Relaxed structures: In5Ga2AlN8

In In5Ga2AlN8, one In atom in 20 (site 1 of 5) was replaced by Zn, Cd or Hg. All runs used one cell of 64 atoms, in which the atoms and the lattice relaxed.

In5Ga2AlN8 (P3m1), relaxed in r2SCAN+SOC:
{"group": "P3m1", "cell": {"a": 3.394, "c": 22.225}, "sites": [["Al", "1c", "2/3", "1/3", 0.7469], ["Ga", "1c", "2/3", "1/3", 0.2564], ["Ga", "1c", "2/3", "1/3", 0.5025], ["In", "1a", 0, 0, 0.1324], ["In", "1a", 0, 0, 0.3786], ["In", "1a", 0, 0, 0.6248], ["In", "1a", 0, 0, 0.8666], ["In", "1c", "2/3", "1/3", 0.9994], ["N", "1a", 0, 0, 0.2305], ["N", "1a", 0, 0, 0.4766], ["N", "1a", 0, 0, 0.7232], ["N", "1a", 0, 0, 0.9633], ["N", "1c", "2/3", "1/3", 0.0962], ["N", "1c", "2/3", "1/3", 0.3429], ["N", "1c", "2/3", "1/3", 0.5891], ["N", "1c", "2/3", "1/3", 0.8306]]}

Zn substituting for In (site 1 of 5) in In5Ga2AlN8 (P3m1), 1 in 20, relaxed in r2SCAN:
{"group": "P3m1", "cell": {"a": 6.759, "c": 22.208}, "sites": [["Al", "1b", "1/3", "2/3", 0.2528], ["Al", "3d", 0.3335, 0.1667, 0.2531], ["Ga", "1b", "1/3", "2/3", 0.4983], ["Ga", "1b", "1/3", "2/3", 0.7443], ["Ga", "3d", 0.328, 0.164, 0.7455], ["Ga", "3d", 0.3336, 0.1668, 0.4981], ["In", "1a", 0, 0, 0.133], ["In", "1a", 0, 0, 0.3753], ["In", "1a", 0, 0, 0.6219], ["In", "1b", "1/3", "2/3", 0.0001], ["In", "3d", 0.0002, 0.5001, 0.3753], ["In", "3d", 0.3308, 0.1654, 0.9976], ["In", "3d", 0.5003, 0.0007, 0.1325], ["In", "3d", 0.5004, 0.0008, 0.6225], ["In", "3d", 0.5005, 0.001, 0.8671], ["N", "1a", 0, 0, 0.0367], ["N", "1a", 0, 0, 0.2767], ["N", "1a", 0, 0, 0.5238], ["N", "1a", 0, 0, 0.7734], ["N", "1b", "1/3", "2/3", 0.1688], ["N", "1b", "1/3", "2/3", 0.4115], ["N", "1b", "1/3", "2/3", 0.6577], ["N", "1b", "1/3", "2/3", 0.904], ["N", "3d", 0.0001, 0.5001, 0.2767], ["N", "3d", 0.0005, 0.5002, 0.7699], ["N", "3d", 0.3195, 0.1597, 0.9016], ["N", "3d", 0.3324, 0.1662, 0.6584], ["N", "3d", 0.3334, 0.1667, 0.4113], ["N", "3d", 0.3337, 0.1668, 0.1692], ["N", "3d", 0.5001, 0.0002, 0.5242], ["N", "3d", 0.5011, 0.0022, 0.0357], ["Zn", "1a", 0, 0, 0.8663]]}

Zn substituting for In (site 1 of 5) in In5Ga2AlN8 (P3m1), 1 in 20, relaxed in PBEsol:
{"group": "P3m1", "cell": {"a": 6.746, "c": 22.177}, "sites": [["Al", "1b", "1/3", "2/3", 0.253], ["Al", "3d", 0.3335, 0.1667, 0.2533], ["Ga", "1b", "1/3", "2/3", 0.4984], ["Ga", "1b", "1/3", "2/3", 0.7446], ["Ga", "3d", 0.3281, 0.164, 0.7458], ["Ga", "3d", 0.3336, 0.1668, 0.4982], ["In", "1a", 0, 0, 0.1327], ["In", "1a", 0, 0, 0.3751], ["In", "1a", 0, 0, 0.6219], ["In", "1b", "1/3", "2/3", 0], ["In", "3d", 0.0002, 0.5001, 0.3751], ["In", "3d", 0.3308, 0.1654, 0.9974], ["In", "3d", 0.5003, 0.0007, 0.1321], ["In", "3d", 0.5004, 0.0008, 0.6224], ["In", "3d", 0.5007, 0.0013, 0.8673], ["N", "1a", 0, 0, 0.0365], ["N", "1a", 0, 0, 0.2767], ["N", "1a", 0, 0, 0.5239], ["N", "1a", 0, 0, 0.7737], ["N", "1b", "1/3", "2/3", 0.1685], ["N", "1b", "1/3", "2/3", 0.4115], ["N", "1b", "1/3", "2/3", 0.6578], ["N", "1b", "1/3", "2/3", 0.904], ["N", "3d", 0.0002, 0.5001, 0.2767], ["N", "3d", 0.0004, 0.5002, 0.7701], ["N", "3d", 0.3184, 0.1592, 0.9015], ["N", "3d", 0.3324, 0.1662, 0.6585], ["N", "3d", 0.3334, 0.1667, 0.4113], ["N", "3d", 0.3336, 0.1668, 0.169], ["N", "3d", 0.5001, 0.0002, 0.5243], ["N", "3d", 0.5011, 0.0023, 0.0356], ["Zn", "1a", 0, 0, 0.8663]]}

Zn substituting for In (site 1 of 5) in In5Ga2AlN8 (P3m1), 1 in 20, relaxed in r2SCAN+SOC:
{"group": "P3m1", "cell": {"a": 6.758, "c": 22.205}, "sites": [["Al", "1b", "1/3", "2/3", 0.2528], ["Al", "3d", 0.3335, 0.1667, 0.2531], ["Ga", "1b", "1/3", "2/3", 0.4983], ["Ga", "1b", "1/3", "2/3", 0.7443], ["Ga", "3d", 0.328, 0.164, 0.7455], ["Ga", "3d", 0.3336, 0.1668, 0.4981], ["In", "1a", 0, 0, 0.133], ["In", "1a", 0, 0, 0.3753], ["In", "1a", 0, 0, 0.6219], ["In", "1b", "1/3", "2/3", 0.0001], ["In", "3d", 0.0002, 0.5001, 0.3753], ["In", "3d", 0.3308, 0.1654, 0.9976], ["In", "3d", 0.5003, 0.0007, 0.1324], ["In", "3d", 0.5004, 0.0008, 0.6225], ["In", "3d", 0.5005, 0.001, 0.8671], ["N", "1a", 0, 0, 0.0367], ["N", "1a", 0, 0, 0.2767], ["N", "1a", 0, 0, 0.5238], ["N", "1a", 0, 0, 0.7734], ["N", "1b", "1/3", "2/3", 0.1687], ["N", "1b", "1/3", "2/3", 0.4115], ["N", "1b", "1/3", "2/3", 0.6577], ["N", "1b", "1/3", "2/3", 0.904], ["N", "3d", 0.0001, 0.5001, 0.2767], ["N", "3d", 0.0005, 0.5002, 0.7699], ["N", "3d", 0.3195, 0.1598, 0.9016], ["N", "3d", 0.3324, 0.1662, 0.6584], ["N", "3d", 0.3334, 0.1667, 0.4113], ["N", "3d", 0.3337, 0.1668, 0.1692], ["N", "3d", 0.5001, 0.0002, 0.5242], ["N", "3d", 0.5011, 0.0022, 0.0357], ["Zn", "1a", 0, 0, 0.8664]]}

Zn substituting for In (site 1 of 5) in In5Ga2AlN8 (P3m1), 1 in 20, relaxed in HSE06:
{"group": "P3m1", "cell": {"a": 6.755, "c": 22.124}, "sites": [["Al", "1b", "1/3", "2/3", 0.2527], ["Al", "3d", 0.3335, 0.1667, 0.253], ["Ga", "1b", "1/3", "2/3", 0.4981], ["Ga", "1b", "1/3", "2/3", 0.7443], ["Ga", "3d", 0.3281, 0.164, 0.7454], ["Ga", "3d", 0.3335, 0.1668, 0.498], ["In", "1a", 0, 0, 0.1333], ["In", "1a", 0, 0, 0.3753], ["In", "1a", 0, 0, 0.622], ["In", "1b", "1/3", "2/3", 0.0004], ["In", "3d", 0.0002, 0.5001, 0.3753], ["In", "3d", 0.3311, 0.1655, 0.9982], ["In", "3d", 0.5003, 0.0006, 0.1327], ["In", "3d", 0.5004, 0.0008, 0.6225], ["In", "3d", 0.5005, 0.001, 0.8674], ["N", "1a", 0, 0, 0.0366], ["N", "1a", 0, 0, 0.2767], ["N", "1a", 0, 0, 0.5239], ["N", "1a", 0, 0, 0.7731], ["N", "1b", "1/3", "2/3", 0.1683], ["N", "1b", "1/3", "2/3", 0.4109], ["N", "1b", "1/3", "2/3", 0.6573], ["N", "1b", "1/3", "2/3", 0.9041], ["N", "3d", 0.0001, 0.5001, 0.2767], ["N", "3d", 0.0005, 0.5002, 0.7702], ["N", "3d", 0.3219, 0.161, 0.9021], ["N", "3d", 0.3326, 0.1663, 0.6579], ["N", "3d", 0.3334, 0.1667, 0.4108], ["N", "3d", 0.3336, 0.1668, 0.1687], ["N", "3d", 0.5001, 0.0002, 0.5242], ["N", "3d", 0.5009, 0.0018, 0.0357], ["Zn", "1a", 0, 0, 0.8665]]}

Cd substituting for In (site 1 of 5) in In5Ga2AlN8 (P3m1), 1 in 20, relaxed in r2SCAN:
{"group": "P3m1", "cell": {"a": 6.778, "c": 22.297}, "sites": [["Al", "1b", "1/3", "2/3", 0.2537], ["Al", "3d", 0.3334, 0.1667, 0.2536], ["Cd", "1a", 0, 0, 0.8646], ["Ga", "1b", "1/3", "2/3", 0.4972], ["Ga", "1b", "1/3", "2/3", 0.7434], ["Ga", "3d", 0.331, 0.1655, 0.7428], ["Ga", "3d", 0.333, 0.1665, 0.4974], ["In", "1a", 0, 0, 0.134], ["In", "1a", 0, 0, 0.3753], ["In", "1a", 0, 0, 0.6216], ["In", "1b", "1/3", "2/3", 0.0006], ["In", "3d", 0.0003, 0.5002, 0.1341], ["In", "3d", 0.0003, 0.5002, 0.6207], ["In", "3d", 0.3339, 0.1669, 0.0006], ["In", "3d", 0.5001, 0.0002, 0.3753], ["In", "3d", 0.5003, 0.0005, 0.8669], ["N", "1a", 0, 0, 0.0375], ["N", "1a", 0, 0, 0.2771], ["N", "1a", 0, 0, 0.5235], ["N", "1a", 0, 0, 0.7653], ["N", "1b", "1/3", "2/3", 0.1702], ["N", "1b", "1/3", "2/3", 0.4108], ["N", "1b", "1/3", "2/3", 0.6569], ["N", "1b", "1/3", "2/3", 0.904], ["N", "3d", 0.0003, 0.5001, 0.523], ["N", "3d", 0.0006, 0.5003, 0.0378], ["N", "3d", 0.3332, 0.1666, 0.411], ["N", "3d", 0.3333, 0.1666, 0.17], ["N", "3d", 0.3349, 0.1674, 0.6563], ["N", "3d", 0.3405, 0.1703, 0.9055], ["N", "3d", 0.5, 0.0001, 0.7694], ["N", "3d", 0.5001, 0.0001, 0.2771]]}

Cd substituting for In (site 1 of 5) in In5Ga2AlN8 (P3m1), 1 in 20, relaxed in PBEsol:
{"group": "P3m1", "cell": {"a": 6.765, "c": 22.265}, "sites": [["Al", "1b", "1/3", "2/3", 0.2539], ["Al", "3d", 0.3333, 0.1667, 0.2538], ["Cd", "1a", 0, 0, 0.8646], ["Ga", "1b", "1/3", "2/3", 0.4973], ["Ga", "1b", "1/3", "2/3", 0.7436], ["Ga", "3d", 0.3311, 0.1656, 0.7432], ["Ga", "3d", 0.333, 0.1665, 0.4976], ["In", "1a", 0, 0, 0.1336], ["In", "1a", 0, 0, 0.3751], ["In", "1a", 0, 0, 0.6216], ["In", "1b", "1/3", "2/3", 0.0004], ["In", "3d", 0.0003, 0.5001, 0.1338], ["In", "3d", 0.0003, 0.5002, 0.6207], ["In", "3d", 0.3339, 0.1669, 0.0004], ["In", "3d", 0.5001, 0.0002, 0.3752], ["In", "3d", 0.5003, 0.0006, 0.867], ["N", "1a", 0, 0, 0.0373], ["N", "1a", 0, 0, 0.2771], ["N", "1a", 0, 0, 0.5236], ["N", "1a", 0, 0, 0.7657], ["N", "1b", "1/3", "2/3", 0.1699], ["N", "1b", "1/3", "2/3", 0.4108], ["N", "1b", "1/3", "2/3", 0.657], ["N", "1b", "1/3", "2/3", 0.9041], ["N", "3d", 0.0003, 0.5001, 0.5231], ["N", "3d", 0.0006, 0.5003, 0.0376], ["N", "3d", 0.3332, 0.1666, 0.411], ["N", "3d", 0.3333, 0.1666, 0.1697], ["N", "3d", 0.3348, 0.1674, 0.6564], ["N", "3d", 0.3392, 0.1696, 0.9054], ["N", "3d", 0.5001, 0.0001, 0.2771], ["N", "3d", 0.5001, 0.0001, 0.7696]]}

Cd substituting for In (site 1 of 5) in In5Ga2AlN8 (P3m1), 1 in 20, relaxed in r2SCAN+SOC:
{"group": "P3m1", "cell": {"a": 6.776, "c": 22.294}, "sites": [["Al", "1b", "1/3", "2/3", 0.2537], ["Al", "3d", 0.3334, 0.1667, 0.2536], ["Cd", "1a", 0, 0, 0.8646], ["Ga", "1b", "1/3", "2/3", 0.4972], ["Ga", "1b", "1/3", "2/3", 0.7434], ["Ga", "3d", 0.3311, 0.1655, 0.7428], ["Ga", "3d", 0.3329, 0.1665, 0.4974], ["In", "1a", 0, 0, 0.1339], ["In", "1a", 0, 0, 0.3753], ["In", "1a", 0, 0, 0.6216], ["In", "1b", "1/3", "2/3", 0.0005], ["In", "3d", 0.0003, 0.5002, 0.1341], ["In", "3d", 0.0003, 0.5002, 0.6207], ["In", "3d", 0.3339, 0.1669, 0.0006], ["In", "3d", 0.5001, 0.0002, 0.3753], ["In", "3d", 0.5003, 0.0005, 0.8669], ["N", "1a", 0, 0, 0.0375], ["N", "1a", 0, 0, 0.2771], ["N", "1a", 0, 0, 0.5235], ["N", "1a", 0, 0, 0.7653], ["N", "1b", "1/3", "2/3", 0.1702], ["N", "1b", "1/3", "2/3", 0.4108], ["N", "1b", "1/3", "2/3", 0.6569], ["N", "1b", "1/3", "2/3", 0.904], ["N", "3d", 0.0003, 0.5001, 0.523], ["N", "3d", 0.0006, 0.5003, 0.0377], ["N", "3d", 0.3332, 0.1666, 0.411], ["N", "3d", 0.3333, 0.1666, 0.17], ["N", "3d", 0.3349, 0.1675, 0.6563], ["N", "3d", 0.3405, 0.1703, 0.9055], ["N", "3d", 0.5, 0.0001, 0.7694], ["N", "3d", 0.5001, 0.0001, 0.2771]]}

Cd substituting for In (site 1 of 5) in In5Ga2AlN8 (P3m1), 1 in 20, relaxed in HSE06:
{"group": "P3m1", "cell": {"a": 6.773, "c": 22.206}, "sites": [["Al", "1b", "1/3", "2/3", 0.2535], ["Al", "3d", 0.3333, 0.1667, 0.2534], ["Cd", "1a", 0, 0, 0.8652], ["Ga", "1b", "1/3", "2/3", 0.4971], ["Ga", "1b", "1/3", "2/3", 0.7435], ["Ga", "3d", 0.3309, 0.1655, 0.7429], ["Ga", "3d", 0.333, 0.1665, 0.4974], ["In", "1a", 0, 0, 0.1341], ["In", "1a", 0, 0, 0.3752], ["In", "1a", 0, 0, 0.6217], ["In", "1b", "1/3", "2/3", 0.0009], ["In", "3d", 0.0003, 0.5001, 0.6209], ["In", "3d", 0.0003, 0.5002, 0.1342], ["In", "3d", 0.334, 0.167, 0.001], ["In", "3d", 0.5001, 0.0002, 0.3753], ["In", "3d", 0.5002, 0.0004, 0.8673], ["N", "1a", 0, 0, 0.0373], ["N", "1a", 0, 0, 0.277], ["N", "1a", 0, 0, 0.5235], ["N", "1a", 0, 0, 0.7657], ["N", "1b", "1/3", "2/3", 0.1696], ["N", "1b", "1/3", "2/3", 0.4103], ["N", "1b", "1/3", "2/3", 0.6566], ["N", "1b", "1/3", "2/3", 0.9041], ["N", "3d", 0.0003, 0.5001, 0.5231], ["N", "3d", 0.0007, 0.5004, 0.0376], ["N", "3d", 0.3332, 0.1666, 0.4105], ["N", "3d", 0.3333, 0.1666, 0.1694], ["N", "3d", 0.3348, 0.1674, 0.656], ["N", "3d", 0.3411, 0.1706, 0.9057], ["N", "3d", 0.5, 0, 0.7697], ["N", "3d", 0.5001, 0.0001, 0.2771]]}

Hg substituting for In (site 1 of 5) in In5Ga2AlN8 (P3m1), 1 in 20, relaxed in r2SCAN:
{"group": "P3m1", "cell": {"a": 6.778, "c": 22.33}, "sites": [["Al", "1b", "1/3", "2/3", 0.2539], ["Al", "3d", 0.3334, 0.1667, 0.2537], ["Ga", "1b", "1/3", "2/3", 0.4969], ["Ga", "1b", "1/3", "2/3", 0.7431], ["Ga", "3d", 0.3328, 0.1664, 0.4972], ["Ga", "3d", 0.3336, 0.1668, 0.7422], ["Hg", "1a", 0, 0, 0.8622], ["In", "1a", 0, 0, 0.1344], ["In", "1a", 0, 0, 0.3752], ["In", "1a", 0, 0, 0.6215], ["In", "1b", "1/3", "2/3", 0.0007], ["In", "3d", 0.0003, 0.5002, 0.8669], ["In", "3d", 0.0005, 0.5003, 0.1344], ["In", "3d", 0.0007, 0.5003, 0.6202], ["In", "3d", 0.3338, 0.1669, 0.0016], ["In", "3d", 0.5001, 0.0003, 0.3753], ["N", "1a", 0, 0, 0.038], ["N", "1a", 0, 0, 0.2772], ["N", "1a", 0, 0, 0.5234], ["N", "1a", 0, 0, 0.7627], ["N", "1b", "1/3", "2/3", 0.1706], ["N", "1b", "1/3", "2/3", 0.4107], ["N", "1b", "1/3", "2/3", 0.6568], ["N", "1b", "1/3", "2/3", 0.9041], ["N", "3d", 0.0004, 0.5002, 0.5228], ["N", "3d", 0.0013, 0.5006, 0.0382], ["N", "3d", 0.3331, 0.1666, 0.411], ["N", "3d", 0.3334, 0.1667, 0.1703], ["N", "3d", 0.3355, 0.1677, 0.6558], ["N", "3d", 0.344, 0.172, 0.9065], ["N", "3d", 0.5001, 0.0002, 0.2773], ["N", "3d", 0.5002, 0.0005, 0.7693]]}

Hg substituting for In (site 1 of 5) in In5Ga2AlN8 (P3m1), 1 in 20, relaxed in PBEsol:
{"group": "P3m1", "cell": {"a": 6.766, "c": 22.296}, "sites": [["Al", "1b", "1/3", "2/3", 0.2541], ["Al", "3d", 0.3334, 0.1667, 0.2539], ["Ga", "1b", "1/3", "2/3", 0.4971], ["Ga", "1b", "1/3", "2/3", 0.7434], ["Ga", "3d", 0.3328, 0.1664, 0.4974], ["Ga", "3d", 0.3336, 0.1668, 0.7425], ["Hg", "1a", 0, 0, 0.8624], ["In", "1a", 0, 0, 0.1341], ["In", "1a", 0, 0, 0.3751], ["In", "1a", 0, 0, 0.6215], ["In", "1b", "1/3", "2/3", 0.0006], ["In", "3d", 0.0002, 0.5001, 0.867], ["In", "3d", 0.0005, 0.5003, 0.1341], ["In", "3d", 0.0007, 0.5003, 0.6203], ["In", "3d", 0.3339, 0.1669, 0.0013], ["In", "3d", 0.5001, 0.0003, 0.3752], ["N", "1a", 0, 0, 0.0378], ["N", "1a", 0, 0, 0.2772], ["N", "1a", 0, 0, 0.5236], ["N", "1a", 0, 0, 0.7633], ["N", "1b", "1/3", "2/3", 0.1703], ["N", "1b", "1/3", "2/3", 0.4107], ["N", "1b", "1/3", "2/3", 0.6569], ["N", "1b", "1/3", "2/3", 0.9041], ["N", "3d", 0.0004, 0.5002, 0.5229], ["N", "3d", 0.0012, 0.5006, 0.038], ["N", "3d", 0.3331, 0.1666, 0.411], ["N", "3d", 0.3334, 0.1667, 0.17], ["N", "3d", 0.3354, 0.1677, 0.656], ["N", "3d", 0.3424, 0.1712, 0.9063], ["N", "3d", 0.5001, 0.0002, 0.2773], ["N", "3d", 0.5002, 0.0005, 0.7695]]}

Hg substituting for In (site 1 of 5) in In5Ga2AlN8 (P3m1), 1 in 20, relaxed in r2SCAN+SOC:
{"group": "P3m1", "cell": {"a": 6.776, "c": 22.326}, "sites": [["Al", "1b", "1/3", "2/3", 0.2539], ["Al", "3d", 0.3334, 0.1667, 0.2537], ["Ga", "1b", "1/3", "2/3", 0.4969], ["Ga", "1b", "1/3", "2/3", 0.7431], ["Ga", "3d", 0.3328, 0.1664, 0.4973], ["Ga", "3d", 0.3336, 0.1668, 0.7423], ["Hg", "1a", 0, 0, 0.8623], ["In", "1a", 0, 0, 0.1344], ["In", "1a", 0, 0, 0.3752], ["In", "1a", 0, 0, 0.6215], ["In", "1b", "1/3", "2/3", 0.0007], ["In", "3d", 0.0003, 0.5002, 0.8669], ["In", "3d", 0.0005, 0.5003, 0.1344], ["In", "3d", 0.0006, 0.5003, 0.6203], ["In", "3d", 0.3338, 0.1669, 0.0015], ["In", "3d", 0.5001, 0.0002, 0.3753], ["N", "1a", 0, 0, 0.038], ["N", "1a", 0, 0, 0.2772], ["N", "1a", 0, 0, 0.5235], ["N", "1a", 0, 0, 0.7629], ["N", "1b", "1/3", "2/3", 0.1705], ["N", "1b", "1/3", "2/3", 0.4107], ["N", "1b", "1/3", "2/3", 0.6568], ["N", "1b", "1/3", "2/3", 0.9041], ["N", "3d", 0.0004, 0.5002, 0.5228], ["N", "3d", 0.0012, 0.5006, 0.0382], ["N", "3d", 0.3331, 0.1666, 0.411], ["N", "3d", 0.3334, 0.1667, 0.1702], ["N", "3d", 0.3354, 0.1677, 0.6559], ["N", "3d", 0.3433, 0.1716, 0.9064], ["N", "3d", 0.5001, 0.0002, 0.2773], ["N", "3d", 0.5002, 0.0005, 0.7693]]}

Hg substituting for In (site 1 of 5) in In5Ga2AlN8 (P3m1), 1 in 20, relaxed in HSE06:
{"group": "P3m1", "cell": {"a": 6.774, "c": 22.233}, "sites": [["Al", "1b", "1/3", "2/3", 0.2537], ["Al", "3d", 0.3334, 0.1667, 0.2535], ["Ga", "1b", "1/3", "2/3", 0.4969], ["Ga", "1b", "1/3", "2/3", 0.7433], ["Ga", "3d", 0.3329, 0.1664, 0.4972], ["Ga", "3d", 0.333, 0.1665, 0.7424], ["Hg", "1a", 0, 0, 0.8635], ["In", "1a", 0, 0, 0.1344], ["In", "1a", 0, 0, 0.3752], ["In", "1a", 0, 0, 0.6216], ["In", "1b", "1/3", "2/3", 0.0011], ["In", "3d", 0.0005, 0.5003, 0.1345], ["In", "3d", 0.0005, 0.5003, 0.6205], ["In", "3d", 0.0006, 0.5003, 0.8672], ["In", "3d", 0.334, 0.167, 0.002], ["In", "3d", 0.5001, 0.0002, 0.3753], ["N", "1a", 0, 0, 0.0377], ["N", "1a", 0, 0, 0.2772], ["N", "1a", 0, 0, 0.5235], ["N", "1a", 0, 0, 0.7637], ["N", "1b", "1/3", "2/3", 0.17], ["N", "1b", "1/3", "2/3", 0.4102], ["N", "1b", "1/3", "2/3", 0.6565], ["N", "1b", "1/3", "2/3", 0.9041], ["N", "3d", 0.0004, 0.5002, 0.5229], ["N", "3d", 0.0012, 0.5006, 0.038], ["N", "3d", 0.3331, 0.1666, 0.4105], ["N", "3d", 0.3334, 0.1667, 0.1696], ["N", "3d", 0.3352, 0.1676, 0.6556], ["N", "3d", 0.3441, 0.1721, 0.9064], ["N", "3d", 0.5001, 0.0002, 0.2772], ["N", "3d", 0.5002, 0.0004, 0.7697]]}
